Relaxed structures: Zn2SSe

In Zn2SSe, a fraction x of the Zn atoms was replaced by Cd. Every composition used one cell of 8 atoms with 4 of these sites, and the atoms and the lattice relaxed.

Zn2SSe (Cm), relaxed in PBE (VASP):
{"group": "Cm", "cell": {"a": 6.844, "b": 3.954, "c": 6.851, "beta": 109.43}, "sites": [["S", "2a", 0.3749, 0.5, 0.6239], ["Se", "2a", 0.3753, 0, 0.1267], ["Zn", "2a", 0.004, 0.5, 0.5109], ["Zn", "2a", 0.4958, 0.5, 0.9885]]}

Zn3CdS2Se2 (Pm), relaxed in PBE (VASP):
{"group": "Pm", "cell": {"a": 6.997, "b": 4.022, "c": 7.029, "beta": 109.48}, "sites": [["Cd", "1a", 0.999, 0, 0.9867], ["S", "1a", 0.8681, 0, 0.6057], ["S", "1b", 0.3741, 0.5, 0.6257], ["Se", "1a", 0.3937, 0, 0.1334], ["Se", "1b", 0.8641, 0.5, 0.1395], ["Zn", "1a", 0.5027, 0, 0.5112], ["Zn", "1b", 0.0034, 0.5, 0.5109], ["Zn", "1b", 0.4948, 0.5, 0.9868]]}

ZnCdSSe (Pm), relaxed in PBE (VASP):
{"group": "Pm", "cell": {"a": 7.169, "b": 4.099, "c": 7.178, "beta": 110.26}, "sites": [["Cd", "1a", 0.5035, 0, 0.5099], ["Cd", "1a", 0.9962, 0, 0.9895], ["S", "1a", 0.8872, 0, 0.6109], ["S", "1b", 0.3623, 0.5, 0.6361], ["Se", "1a", 0.3875, 0, 0.1153], ["Se", "1b", 0.8634, 0.5, 0.1388], ["Zn", "1b", 0.0045, 0.5, 0.5113], ["Zn", "1b", 0.4954, 0.5, 0.9882]]}

ZnCd3S2Se2 (Pm), relaxed in PBE (VASP):
{"group": "Pm", "cell": {"a": 7.278, "b": 4.187, "c": 7.323, "beta": 109.45}, "sites": [["Cd", "1a", 0.5046, 0, 0.5111], ["Cd", "1a", 0.9927, 0, 0.9854], ["Cd", "1b", 0.4984, 0.5, 0.9876], ["S", "1a", 0.8864, 0, 0.6123], ["S", "1b", 0.3556, 0.5, 0.6182], ["Se", "1a", 0.3753, 0, 0.1284], ["Se", "1b", 0.8822, 0.5, 0.1462], ["Zn", "1b", 0.0047, 0.5, 0.5109]]}

Cd2SSe (Cm), relaxed in PBE (VASP):
{"group": "Cm", "cell": {"a": 7.425, "b": 4.287, "c": 7.437, "beta": 109.44}, "sites": [["Cd", "2a", 0.0032, 0, 0.0107], ["Cd", "2a", 0.497, 0, 0.4899], ["S", "2a", 0.1259, 0, 0.3769], ["Se", "2a", 0.1239, 0.5, 0.8725]]}
